Relaxed structures: ZnSe

In ZnSe, a fraction x of the Zn atoms was replaced by Be. Every composition used one cell of 8 atoms with 4 of these sites, and the atoms and the lattice relaxed.

BeZn3Se4 (P-43m), relaxed in r2SCAN+D3(BJ):
{"group": "P-43m", "cell": {"a": 5.509}, "sites": [["Be", "1a", 0, 0, 0], ["Se", "4e", 0.2366, 0.2366, 0.7634], ["Zn", "3c", 0, 0.5, 0.5]]}
